Relaxed structures from a DFT study of C on O's site in ZrO2 (Pca21)

They can include metastable forms and reference structures, such as a clean host or a free molecule. Learned potentials proposed many of the starting structures, and made any amorphous part.

A periodic cell (CO63Zr32, charge -2), relaxed in HSE06:
96
Lattice="10.5722 0 0 5.2861 -10.1442 0 5.2861 0 -10.1948" pbc="T T T"
Zr 10.792 -8.898 -10.177
Zr 16 -8.947 -10.179
Zr 18.666 -6.267 -10.191
Zr 10.721 -3.856 -10.173
Zr 15.964 -3.93 -10.174
Zr 13.365 -1.172 -10.191
Zr 13.172 -6.511 -9.885
O 14.637 -9.988 -8.93
O 19.942 -9.96 -8.924
O 17.31 -5.25 -8.896
O 12.044 -5.064 -8.902
O 9.372 -4.888 -8.919
O 14.657 -4.939 -8.863
O 6.697 -0.263 -8.905
O 12.012 -0.163 -8.921
C 11.599 -7.711 -8.658
O 16.651 -7.928 -8.406
O 8.687 -7.286 -8.417
O 5.978 -2.903 -8.352
O 11.297 -2.805 -8.364
O 8.647 -2.215 -8.387
O 13.943 -2.187 -8.382
O 14.15 -7.366 -8.295
Zr 18.367 -8.955 -7.664
Zr 10.468 -6.264 -7.676
Zr 5.136 -1.181 -7.655
Zr 12.987 -8.959 -7.638
Zr 15.755 -6.251 -7.618
Zr 7.773 -3.876 -7.632
Zr 13.086 -3.842 -7.603
Zr 10.401 -1.166 -7.632
O 9.15 -9.97 -6.371
O 11.807 -5.239 -6.35
O 6.485 -0.163 -6.354
O 11.808 -0.18 -6.385
O 14.46 -9.983 -6.335
O 6.522 -5.23 -6.332
O 14.447 -4.88 -6.338
O 9.127 -4.848 -6.324
O 7.228 -7.93 -5.876
O 9.875 -7.273 -5.87
O 12.521 -7.953 -5.773
O 15.177 -7.25 -5.802
O 12.5 -2.866 -5.802
O 7.208 -2.837 -5.838
O 4.565 -2.213 -5.838
O 9.87 -2.208 -5.819
Zr 16.024 -8.964 -5.121
Zr 10.743 -8.93 -5.079
Zr 8.116 -6.256 -5.101
Zr 13.398 -6.249 -5.081
Zr 5.468 -3.876 -5.068
Zr 10.735 -3.904 -5.074
Zr 8.117 -1.185 -5.07
Zr 13.396 -1.186 -5.101
O 9.387 -10.001 -3.835
O 14.672 -9.979 -3.808
O 6.762 -5.245 -3.795
O 12.03 -5.238 -3.802
O 9.386 -4.931 -3.793
O 14.682 -4.906 -3.796
O 6.744 -0.166 -3.805
O 12.01 -0.191 -3.845
O 5.996 -7.939 -3.377
O 8.671 -7.326 -3.365
O 11.266 -7.941 -3.26
O 13.918 -7.28 -3.308
O 5.998 -2.855 -3.291
O 11.275 -2.877 -3.264
O 3.349 -2.215 -3.283
O 8.646 -2.236 -3.287
Zr 7.753 -8.976 -2.6
Zr 13.047 -8.938 -2.535
Zr 5.135 -6.287 -2.534
Zr 10.342 -6.278 -2.468
Zr 7.777 -3.922 -2.478
Zr 13.037 -3.889 -2.527
Zr 5.124 -1.189 -2.54
Zr 10.391 -1.198 -2.522
O 9.099 -9.975 -1.286
O 14.347 -10.035 -1.304
O 6.392 -5.196 -1.253
O 3.799 -4.905 -1.256
O 1.214 -0.197 -1.282
O 6.444 -0.157 -1.261
O 11.742 -5.266 -1.245
O 9.118 -4.888 -1.246
O 7.128 -7.869 -1.006
O 4.467 -7.33 -0.852
O 12.45 -7.924 -0.752
O 7.184 -2.825 -0.75
O 4.543 -2.199 -0.751
O 9.762 -7.319 -0.711
O 1.902 -2.889 -0.72
O 9.844 -2.22 -0.718
Zr 2.784 -1.198 -0.012

A periodic cell (CO63Zr32, charge +4), relaxed in DD-RSH-CAM:
96
Lattice="10.5722 0 0 5.2861 -10.1442 0 5.2861 0 -10.1948" pbc="T T T"
Zr 8.039 -1.206 -10.162
Zr 13.358 -1.21 -10.169
O 12.015 -10.038 -8.954
O 11.91 -5.294 -8.951
O 9.23 -4.714 -8.995
O 14.741 -10.003 -8.896
O 19.98 -9.946 -8.902
O 17.26 -5.215 -8.903
O 14.606 -4.931 -8.922
O 12.053 -0.15 -8.908
O 16.645 -7.872 -8.452
O 6.008 -2.767 -8.453
O 8.857 -7.272 -8.438
O 13.883 -7.344 -8.447
O 11.289 -2.899 -8.441
O 13.937 -2.212 -8.403
O 8.593 -2.1 -8.332
Zr 10.262 -5.921 -7.761
Zr 13.314 -9.095 -7.704
Zr 13.042 -3.885 -7.659
Zr 7.673 -3.801 -7.656
Zr 18.35 -8.932 -7.643
Zr 15.697 -6.245 -7.64
Zr 5.104 -1.156 -7.604
Zr 10.483 -1.239 -7.624
C 11.443 -7.495 -6.658
O 6.423 -5.197 -6.357
O 11.749 -5.21 -6.369
O 9.076 -4.989 -6.392
O 14.413 -4.857 -6.361
O 6.535 -0.15 -6.372
O 11.786 -0.126 -6.368
O 9.125 -9.952 -6.303
O 14.472 -10.002 -6.344
O 12.432 -7.895 -5.961
O 10.317 -7.449 -6.039
O 7.272 -7.861 -5.911
O 15.086 -7.318 -5.906
O 12.474 -2.838 -5.906
O 9.848 -2.259 -5.878
O 7.183 -2.858 -5.844
O 4.566 -2.16 -5.848
Zr 16.054 -8.945 -5.068
Zr 10.747 -3.875 -5.055
Zr 5.432 -3.821 -5.08
Zr 8.136 -1.234 -5.103
Zr 13.34 -1.226 -5.073
Zr 7.955 -6.193 -5.013
Zr 13.501 -6.126 -5.013
Zr 10.698 -9.258 -4.885
O 14.69 -9.997 -3.825
O 6.734 -5.206 -3.805
O 12.048 -5.238 -3.807
O 9.389 -4.964 -3.846
O 14.694 -4.939 -3.824
O 6.757 -0.22 -3.809
O 12.051 -0.133 -3.818
O 9.37 -10.099 -3.713
O 8.724 -7.385 -3.455
O 11.329 -7.978 -3.355
O 13.976 -7.324 -3.364
O 8.68 -2.253 -3.353
O 6.067 -7.891 -3.338
O 6.009 -2.878 -3.274
O 11.321 -2.848 -3.346
O 3.375 -2.294 -3.327
Zr 10.416 -6.3 -2.559
Zr 10.398 -1.228 -2.57
Zr 7.777 -8.953 -2.506
Zr 13.055 -8.946 -2.548
Zr 5.128 -6.295 -2.508
Zr 7.781 -3.865 -2.525
Zr 13.036 -3.874 -2.498
Zr 5.108 -1.291 -2.433
O 14.394 -9.996 -1.272
O 6.485 -5.238 -1.288
O 11.73 -5.246 -1.258
O 3.816 -4.957 -1.293
O 9.112 -4.937 -1.292
O 1.154 -0.198 -1.299
O 6.46 -0.157 -1.263
O 9.07 -10.012 -1.213
O 12.462 -7.907 -0.805
O 4.519 -7.313 -0.775
O 9.771 -7.345 -0.842
O 12.441 -2.853 -0.759
O 7.149 -2.829 -0.784
O 9.79 -2.242 -0.8
O 7.099 -7.924 -0.744
O 4.474 -2.247 -0.728
Zr 5.346 -9.052 -0.157
Zr 5.45 -3.885 -0.06
Zr 10.751 -8.947 -0.011
Zr 8.08 -6.281 -0.032
Zr 13.315 -6.248 -0.015
Zr 10.686 -3.886 -0.008

A periodic cell (CO63Zr32, charge +3, net moment 1 μB), relaxed in DD-RSH-CAM:
96
Lattice="10.5722 0 0 5.2861 -10.1442 0 5.2861 0 -10.1948" pbc="T T T"
Zr 16.044 -8.958 -10.169
Zr 13.377 -6.295 -10.165
Zr 8.167 -1.238 -10.158
Zr 13.396 -1.212 -10.17
Zr 10.749 -3.908 -10.137
Zr 15.981 -3.85 -10.15
C 10.008 -7.411 -9.152
O 12.068 -10.136 -8.895
O 14.756 -10.011 -8.868
O 19.994 -10.034 -8.904
O 17.277 -5.221 -8.873
O 14.673 -4.948 -8.883
O 9.312 -4.848 -8.876
O 12.061 -0.187 -8.884
O 12.034 -5.26 -8.837
O 8.785 -7.368 -8.522
O 16.662 -7.887 -8.424
O 13.895 -7.352 -8.425
O 11.312 -2.893 -8.38
O 6.037 -2.801 -8.41
O 13.972 -2.249 -8.419
O 8.666 -2.173 -8.339
Zr 18.296 -9.043 -7.573
Zr 15.689 -6.271 -7.591
Zr 13.098 -3.868 -7.595
Zr 7.746 -3.841 -7.627
Zr 5.131 -1.195 -7.583
Zr 10.461 -1.243 -7.592
Zr 13.235 -9.034 -7.533
Zr 10.43 -6.004 -7.458
O 6.51 -0.139 -6.355
O 9.132 -9.982 -6.339
O 14.454 -10.015 -6.309
O 6.467 -5.226 -6.344
O 11.793 -5.142 -6.26
O 9.113 -4.866 -6.327
O 14.397 -4.946 -6.332
O 11.78 -0.133 -6.348
O 12.417 -7.834 -6.023
O 7.19 -7.895 -5.875
O 9.823 -7.284 -5.921
O 15.088 -7.344 -5.857
O 4.562 -2.228 -5.862
O 7.201 -2.842 -5.848
O 12.5 -2.793 -5.849
O 9.869 -2.208 -5.799
Zr 10.745 -8.937 -5.092
Zr 8.104 -6.271 -5.063
Zr 5.467 -3.863 -5.075
Zr 16.052 -8.942 -5.026
Zr 13.377 -6.268 -5.037
Zr 10.77 -3.814 -4.981
Zr 8.098 -1.222 -5.043
Zr 13.408 -1.191 -5.037
O 9.434 -9.981 -3.787
O 14.682 -9.989 -3.804
O 6.753 -5.25 -3.778
O 9.414 -4.929 -3.788
O 14.717 -4.908 -3.813
O 6.76 -0.146 -3.807
O 12.064 -0.125 -3.806
O 12.085 -5.208 -3.749
O 11.378 -7.87 -3.4
O 8.697 -7.321 -3.332
O 14.023 -7.296 -3.253
O 6.059 -2.847 -3.302
O 11.369 -2.833 -3.264
O 8.702 -2.252 -3.299
O 3.422 -2.222 -3.289
O 6.044 -7.921 -3.247
Zr 5.199 -6.194 -2.601
Zr 10.419 -1.204 -2.571
Zr 7.836 -8.965 -2.51
Zr 13.057 -8.948 -2.546
Zr 10.417 -6.275 -2.528
Zr 7.787 -3.883 -2.495
Zr 13.101 -3.855 -2.494
Zr 5.168 -1.192 -2.519
O 14.479 -9.962 -1.277
O 3.831 -5.027 -1.276
O 1.312 -0.329 -1.298
O 9.172 -10 -1.227
O 6.463 -5.267 -1.221
O 11.717 -5.212 -1.234
O 9.104 -4.93 -1.238
O 6.528 -0.15 -1.247
O 12.475 -7.867 -0.814
O 9.812 -7.335 -0.785
O 9.857 -2.203 -0.767
O 7.133 -7.975 -0.723
O 1.968 -2.925 -0.673
O 7.206 -2.868 -0.735
O 4.566 -2.268 -0.748
O 4.526 -7.336 -0.303
Zr 5.52 -9.235 -0.095
Zr 13.19 -6.148 -0.033

A periodic cell (CO63Zr32, charge +2), relaxed in DD-RSH-CAM:
96
Lattice="10.5722 0 0 5.2861 -10.1442 0 5.2861 0 -10.1948" pbc="T T T"
Zr 16.024 -8.951 -10.187
Zr 18.631 -6.25 -10.181
Zr 15.989 -3.885 -10.189
Zr 8.072 -1.193 -10.163
Zr 13.359 -1.2 -10.18
O 9.276 -4.767 -8.966
O 11.984 -10.11 -8.945
O 14.698 -9.992 -8.911
O 19.965 -9.946 -8.939
O 11.951 -5.276 -8.921
O 17.273 -5.222 -8.906
O 14.627 -4.93 -8.915
O 12.049 -0.14 -8.908
O 16.625 -7.885 -8.432
O 8.798 -7.278 -8.445
O 13.868 -7.342 -8.432
O 11.294 -2.862 -8.433
O 6.012 -2.799 -8.425
O 13.949 -2.203 -8.415
O 8.611 -2.137 -8.355
Zr 13.045 -3.86 -7.65
Zr 13.147 -9.048 -7.616
Zr 18.364 -8.919 -7.645
Zr 15.676 -6.261 -7.636
Zr 10.333 -5.992 -7.644
Zr 7.708 -3.835 -7.65
Zr 10.451 -1.194 -7.636
Zr 5.115 -1.149 -7.637
C 11.242 -7.885 -6.819
O 9.135 -10.002 -6.374
O 14.454 -9.974 -6.36
O 6.422 -5.229 -6.366
O 11.762 -5.151 -6.353
O 9.082 -4.948 -6.37
O 14.398 -4.875 -6.369
O 11.775 -0.113 -6.376
O 6.624 -0.359 -6.339
O 10.148 -7.373 -6.043
O 7.275 -7.879 -5.882
O 12.412 -7.829 -5.937
O 15.098 -7.305 -5.884
O 12.489 -2.812 -5.893
O 4.576 -2.198 -5.868
O 9.868 -2.228 -5.871
O 7.232 -2.934 -5.804
Zr 10.792 -9.173 -5.068
Zr 16.038 -8.943 -5.08
Zr 13.426 -6.154 -5.056
Zr 10.752 -3.853 -5.05
Zr 5.444 -3.84 -5.083
Zr 8.137 -1.242 -5.097
Zr 13.371 -1.192 -5.085
Zr 8.005 -6.201 -5.031
O 9.38 -10.036 -3.799
O 14.697 -10.003 -3.835
O 6.743 -5.229 -3.808
O 12.054 -5.214 -3.799
O 9.404 -4.948 -3.833
O 14.692 -4.928 -3.823
O 6.771 -0.199 -3.798
O 12.05 -0.136 -3.829
O 11.319 -7.939 -3.354
O 8.679 -7.319 -3.379
O 13.957 -7.312 -3.361
O 6.042 -7.91 -3.317
O 6.016 -2.863 -3.281
O 11.329 -2.844 -3.324
O 3.382 -2.252 -3.326
O 8.688 -2.261 -3.317
Zr 13.027 -8.929 -2.554
Zr 10.401 -1.218 -2.571
Zr 7.785 -8.955 -2.542
Zr 5.113 -6.282 -2.527
Zr 10.423 -6.295 -2.547
Zr 7.774 -3.877 -2.519
Zr 13.059 -3.867 -2.503
Zr 5.111 -1.222 -2.507
O 9.082 -9.999 -1.252
O 14.396 -9.99 -1.293
O 6.464 -5.233 -1.276
O 11.731 -5.225 -1.263
O 3.818 -4.949 -1.282
O 9.106 -4.926 -1.275
O 1.167 -0.191 -1.31
O 6.456 -0.155 -1.259
O 12.462 -7.899 -0.794
O 4.53 -7.313 -0.776
O 9.796 -7.328 -0.802
O 7.178 -2.845 -0.764
O 4.506 -2.227 -0.752
O 9.821 -2.222 -0.775
O 7.121 -7.933 -0.721
O 1.894 -2.85 -0.747
Zr 5.357 -9.052 -0.162
Zr 8.079 -6.281 -0.01
Zr 5.435 -3.87 -0.031

A periodic cell (CO63Zr32, charge +1, net moment 1 μB), relaxed in DD-RSH-CAM:
96
Lattice="10.5722 0 0 5.2861 -10.1442 0 5.2861 0 -10.1948" pbc="T T T"
Zr 16.011 -8.932 -10.184
Zr 18.675 -6.262 -10.187
Zr 10.744 -3.835 -10.165
Zr 8.095 -1.204 -10.189
Zr 13.371 -1.189 -10.18
Zr 16.008 -3.904 -10.147
O 19.98 -9.97 -8.899
O 14.662 -9.947 -8.858
O 17.382 -5.224 -8.874
O 14.704 -5.113 -8.907
O 12.079 -5.044 -8.946
O 9.391 -4.864 -8.899
O 6.706 -0.239 -8.911
O 12.049 -0.12 -8.903
C 11.796 -7.658 -8.509
O 13.159 -7.422 -8.509
O 16.527 -7.877 -8.426
O 8.769 -7.332 -8.45
O 5.994 -2.906 -8.363
O 11.307 -2.783 -8.399
O 13.969 -2.253 -8.437
O 8.649 -2.176 -8.378
Zr 18.351 -8.946 -7.624
Zr 10.361 -6.17 -7.612
Zr 13.079 -3.861 -7.594
Zr 7.79 -3.827 -7.61
Zr 5.101 -1.213 -7.641
Zr 10.435 -1.19 -7.592
Zr 13.057 -9.232 -7.525
Zr 15.843 -6.19 -7.548
O 9.102 -9.992 -6.367
O 11.776 -5.237 -6.361
O 14.428 -4.927 -6.359
O 11.771 -0.138 -6.352
O 14.437 -10.069 -6.253
O 6.5 -5.194 -6.323
O 9.114 -4.901 -6.336
O 6.454 -0.212 -6.341
O 15.08 -7.349 -5.984
O 7.173 -7.863 -5.919
O 9.839 -7.295 -5.878
O 12.483 -2.842 -5.853
O 4.537 -2.235 -5.868
O 12.504 -8 -5.776
O 7.206 -2.851 -5.821
O 9.856 -2.27 -5.842
Zr 16.013 -8.959 -5.08
Zr 10.746 -8.93 -5.069
Zr 13.378 -6.298 -5.093
Zr 13.388 -1.193 -5.066
Zr 8.11 -6.269 -5.049
Zr 10.755 -3.891 -5.049
Zr 5.442 -3.849 -5.045
Zr 8.113 -1.248 -4.996
O 9.409 -10.001 -3.812
O 14.709 -10.001 -3.762
O 6.764 -5.216 -3.799
O 12.058 -5.243 -3.799
O 9.415 -4.936 -3.792
O 14.695 -4.935 -3.81
O 6.768 -0.154 -3.788
O 12.047 -0.154 -3.813
O 6.039 -7.894 -3.393
O 13.973 -7.321 -3.353
O 11.3 -7.921 -3.285
O 8.686 -7.31 -3.327
O 11.327 -2.853 -3.298
O 6.034 -2.823 -3.312
O 3.394 -2.239 -3.303
O 8.695 -2.243 -3.28
Zr 7.776 -8.952 -2.552
Zr 13.066 -8.947 -2.524
Zr 5.123 -6.287 -2.548
Zr 10.418 -6.278 -2.497
Zr 7.77 -3.875 -2.533
Zr 13.06 -3.887 -2.524
Zr 5.137 -1.172 -2.522
Zr 10.434 -1.21 -2.504
O 9.105 -9.98 -1.256
O 6.456 -5.215 -1.263
O 3.824 -4.924 -1.257
O 9.093 -4.886 -1.262
O 1.183 -0.148 -1.263
O 6.465 -0.139 -1.251
O 14.39 -10.006 -1.249
O 11.743 -5.229 -1.235
O 7.132 -7.892 -0.893
O 12.449 -7.891 -0.77
O 4.51 -7.338 -0.831
O 7.181 -2.818 -0.787
O 9.759 -7.297 -0.722
O 1.903 -2.852 -0.742
O 4.545 -2.2 -0.747
O 9.851 -2.233 -0.732
Zr 7.968 -6.203 -0.077
Zr 5.447 -8.958 -0.024

A periodic cell (CO63Zr32), relaxed in DD-RSH-CAM:
96
Lattice="10.5722 0 0 5.2861 -10.1442 0 5.2861 0 -10.1948" pbc="T T T"
Zr 16.001 -8.932 -10.187
Zr 18.692 -6.269 -10.187
Zr 10.737 -3.839 -10.161
Zr 13.37 -1.182 -10.187
Zr 10.852 -8.864 -10.115
Zr 16.003 -3.914 -10.149
O 14.643 -9.953 -8.877
O 19.976 -9.978 -8.916
O 17.384 -5.238 -8.876
O 14.71 -5.082 -8.9
O 12.078 -5.026 -8.939
O 9.398 -4.878 -8.901
O 6.708 -0.27 -8.89
O 12.038 -0.121 -8.911
C 11.785 -7.637 -8.555
O 8.787 -7.346 -8.453
O 16.52 -7.886 -8.411
O 13.269 -7.355 -8.446
O 5.992 -2.915 -8.362
O 11.306 -2.776 -8.394
O 8.654 -2.194 -8.391
O 13.966 -2.248 -8.427
Zr 5.101 -1.21 -7.653
Zr 18.36 -8.955 -7.641
Zr 10.416 -6.201 -7.618
Zr 15.818 -6.194 -7.554
Zr 13.079 -3.858 -7.589
Zr 7.795 -3.844 -7.613
Zr 10.423 -1.182 -7.607
Zr 13.026 -9.185 -7.549
O 9.1 -9.993 -6.375
O 14.428 -4.919 -6.353
O 11.773 -0.146 -6.364
O 14.431 -10.053 -6.285
O 6.492 -5.201 -6.329
O 11.779 -5.228 -6.346
O 9.1 -4.883 -6.312
O 6.446 -0.192 -6.344
O 15.094 -7.332 -5.956
O 7.19 -7.877 -5.923
O 9.851 -7.289 -5.866
O 4.536 -2.235 -5.867
O 7.199 -2.843 -5.831
O 12.48 -2.845 -5.839
O 9.855 -2.253 -5.847
O 12.519 -8.006 -5.733
Zr 16.015 -8.962 -5.098
Zr 10.746 -8.923 -5.064
Zr 8.115 -6.27 -5.054
Zr 13.379 -6.294 -5.085
Zr 13.387 -1.196 -5.076
Zr 5.445 -3.853 -5.047
Zr 10.74 -3.886 -5.043
Zr 8.114 -1.237 -5.009
O 9.406 -10.011 -3.824
O 14.707 -9.996 -3.788
O 6.77 -5.216 -3.8
O 12.053 -5.241 -3.796
O 9.413 -4.938 -3.78
O 14.696 -4.937 -3.809
O 6.764 -0.163 -3.788
O 12.037 -0.165 -3.825
O 6.038 -7.897 -3.415
O 11.287 -7.93 -3.263
O 8.693 -7.323 -3.345
O 13.962 -7.31 -3.332
O 11.312 -2.853 -3.285
O 6.024 -2.832 -3.31
O 8.69 -2.251 -3.297
O 3.382 -2.237 -3.301
Zr 7.774 -8.97 -2.576
Zr 13.066 -8.955 -2.522
Zr 5.127 -6.297 -2.541
Zr 10.406 -6.279 -2.488
Zr 7.771 -3.879 -2.521
Zr 13.05 -3.886 -2.523
Zr 5.136 -1.178 -2.525
Zr 10.421 -1.188 -2.486
O 14.326 -10.075 -1.31
O 9.103 -9.981 -1.268
O 6.437 -5.212 -1.256
O 3.816 -4.92 -1.258
O 9.079 -4.9 -1.252
O 6.438 -0.135 -1.252
O 11.741 -5.233 -1.236
O 1.193 -0.137 -1.25
O 7.17 -7.873 -0.964
O 12.457 -7.904 -0.751
O 4.515 -7.338 -0.836
O 7.173 -2.814 -0.791
O 9.773 -7.293 -0.713
O 1.902 -2.859 -0.739
O 4.541 -2.2 -0.749
O 9.848 -2.25 -0.732
Zr 7.948 -6.244 -0.029
Zr 2.802 -1.204 -0.006

A periodic cell (CO63Zr32, charge -1, net moment 1 μB), relaxed in DD-RSH-CAM:
96
Lattice="10.5722 0 0 5.2861 -10.1442 0 5.2861 0 -10.1948" pbc="T T T"
Zr 16.016 -8.954 -10.179
Zr 13.351 -6.281 -10.153
Zr 18.66 -6.266 -10.176
Zr 10.73 -3.872 -10.179
Zr 16.01 -3.893 -10.169
Zr 8.099 -1.206 -10.192
Zr 13.374 -1.192 -10.181
O 14.681 -10.008 -8.921
O 19.958 -9.982 -8.932
O 12.037 -5.192 -8.899
O 17.303 -5.234 -8.911
O 9.358 -4.873 -8.925
O 14.67 -4.92 -8.903
O 6.752 -0.269 -8.926
O 12.038 -0.15 -8.92
O 16.566 -7.937 -8.393
O 13.941 -7.295 -8.395
O 8.593 -7.248 -8.377
O 6 -2.874 -8.387
O 11.311 -2.837 -8.405
O 8.669 -2.23 -8.396
O 13.955 -2.217 -8.407
C 11.288 -7.941 -8.335
Zr 5.146 -1.169 -7.654
Zr 13.055 -8.989 -7.64
Zr 18.351 -8.941 -7.645
Zr 15.695 -6.266 -7.626
Zr 10.389 -6.183 -7.606
Zr 7.751 -3.873 -7.63
Zr 13.065 -3.865 -7.616
Zr 10.416 -1.194 -7.622
O 9.141 -9.97 -6.383
O 6.455 -5.227 -6.356
O 14.397 -4.915 -6.36
O 6.503 -0.191 -6.356
O 11.782 -0.158 -6.377
O 14.445 -10.018 -6.335
O 11.762 -5.205 -6.333
O 9.069 -4.878 -6.322
O 7.212 -7.928 -5.852
O 4.561 -2.218 -5.865
O 15.149 -7.289 -5.849
O 9.849 -7.241 -5.774
O 7.198 -2.848 -5.847
O 12.491 -2.834 -5.849
O 9.854 -2.234 -5.849
O 12.562 -7.981 -5.718
Zr 16.026 -8.963 -5.096
Zr 10.77 -8.92 -5.12
Zr 8.087 -6.267 -5.066
Zr 13.386 -6.27 -5.068
Zr 5.45 -3.871 -5.083
Zr 10.735 -3.875 -5.054
Zr 8.101 -1.194 -5.077
Zr 13.402 -1.178 -5.1
O 9.403 -9.98 -3.835
O 14.686 -9.987 -3.807
O 6.755 -5.218 -3.804
O 12.045 -5.227 -3.797
O 9.4 -4.915 -3.787
O 14.688 -4.916 -3.812
O 6.754 -0.162 -3.805
O 12.041 -0.156 -3.841
O 6.017 -7.924 -3.323
O 11.287 -7.931 -3.275
O 8.647 -7.284 -3.278
O 13.945 -7.286 -3.292
O 6.019 -2.842 -3.308
O 11.309 -2.849 -3.293
O 3.377 -2.217 -3.313
O 8.667 -2.238 -3.312
Zr 7.772 -8.965 -2.557
Zr 13.05 -8.949 -2.536
Zr 5.12 -6.274 -2.531
Zr 10.403 -6.276 -2.517
Zr 7.769 -3.882 -2.523
Zr 13.059 -3.876 -2.527
Zr 5.132 -1.177 -2.549
Zr 10.409 -1.191 -2.529
O 9.116 -9.985 -1.278
O 14.365 -10.032 -1.293
O 6.45 -5.227 -1.252
O 11.744 -5.231 -1.258
O 3.818 -4.918 -1.268
O 1.212 -0.181 -1.298
O 6.456 -0.155 -1.265
O 9.089 -4.926 -1.245
O 7.198 -7.918 -0.8
O 4.517 -7.31 -0.806
O 7.199 -2.847 -0.762
O 4.561 -2.228 -0.774
O 9.847 -2.233 -0.757
O 12.475 -7.927 -0.747
O 9.835 -7.292 -0.736
O 1.916 -2.869 -0.746
Zr 5.473 -8.934 -0.009

A periodic cell (CO63Zr32, charge -2), relaxed in DD-RSH-CAM:
96
Lattice="10.5722 0 0 5.2861 -10.1442 0 5.2861 0 -10.1948" pbc="T T T"
Zr 10.783 -8.892 -10.159
Zr 15.998 -8.943 -10.16
Zr 18.66 -6.276 -10.175
Zr 15.961 -3.925 -10.161
Zr 10.718 -3.85 -10.158
Zr 8.066 -1.208 -10.19
Zr 13.36 -1.181 -10.175
Zr 13.176 -6.51 -9.881
O 14.665 -10.013 -8.921
O 19.963 -9.981 -8.917
O 17.332 -5.234 -8.889
O 12.072 -5.045 -8.905
O 14.685 -4.957 -8.855
O 9.395 -4.905 -8.911
O 6.723 -0.248 -8.891
O 12.04 -0.142 -8.912
C 11.605 -7.695 -8.657
O 16.673 -7.906 -8.43
O 8.702 -7.306 -8.438
O 5.992 -2.881 -8.377
O 11.312 -2.782 -8.389
O 8.661 -2.24 -8.408
O 13.962 -2.21 -8.404
O 14.173 -7.392 -8.329
Zr 10.466 -6.263 -7.66
Zr 12.993 -8.948 -7.625
Zr 18.373 -8.948 -7.648
Zr 15.758 -6.263 -7.607
Zr 7.771 -3.869 -7.617
Zr 13.09 -3.836 -7.589
Zr 5.143 -1.184 -7.642
Zr 10.403 -1.174 -7.614
O 9.123 -9.99 -6.363
O 11.781 -0.158 -6.378
O 14.436 -10.003 -6.325
O 6.495 -5.211 -6.325
O 11.782 -5.216 -6.344
O 9.101 -4.863 -6.314
O 14.421 -4.901 -6.332
O 6.463 -0.141 -6.346
O 7.211 -7.906 -5.9
O 9.857 -7.292 -5.887
O 7.194 -2.815 -5.859
O 4.55 -2.235 -5.862
O 12.51 -7.931 -5.791
O 15.161 -7.274 -5.827
O 12.483 -2.84 -5.826
O 9.853 -2.231 -5.841
Zr 16.019 -8.961 -5.106
Zr 10.742 -8.921 -5.067
Zr 8.109 -6.261 -5.087
Zr 13.397 -6.254 -5.066
Zr 5.462 -3.87 -5.056
Zr 10.732 -3.898 -5.06
Zr 8.114 -1.191 -5.053
Zr 13.396 -1.19 -5.085
O 9.414 -10.018 -3.827
O 14.7 -10.001 -3.8
O 6.788 -5.224 -3.79
O 12.063 -5.211 -3.8
O 9.413 -4.953 -3.788
O 14.712 -4.928 -3.79
O 12.04 -0.168 -3.837
O 6.771 -0.144 -3.797
O 6.013 -7.915 -3.398
O 8.684 -7.346 -3.381
O 11.282 -7.918 -3.282
O 13.936 -7.304 -3.329
O 11.29 -2.855 -3.286
O 6.011 -2.829 -3.318
O 8.663 -2.257 -3.307
O 3.365 -2.237 -3.306
Zr 7.756 -8.967 -2.579
Zr 13.047 -8.93 -2.519
Zr 5.139 -6.296 -2.518
Zr 10.346 -6.285 -2.455
Zr 7.78 -3.913 -2.467
Zr 13.042 -3.882 -2.513
Zr 5.126 -1.194 -2.524
Zr 10.395 -1.206 -2.506
O 14.317 -10.061 -1.303
O 9.069 -9.998 -1.276
O 6.364 -5.166 -1.259
O 1.188 -0.178 -1.27
O 6.415 -0.136 -1.252
O 11.714 -5.247 -1.238
O 3.769 -4.93 -1.249
O 9.095 -4.906 -1.243
O 7.106 -7.845 -1.017
O 4.452 -7.354 -0.868
O 12.432 -7.903 -0.772
O 7.168 -2.804 -0.773
O 4.525 -2.223 -0.773
O 9.75 -7.348 -0.739
O 1.887 -2.869 -0.743
O 9.827 -2.244 -0.74
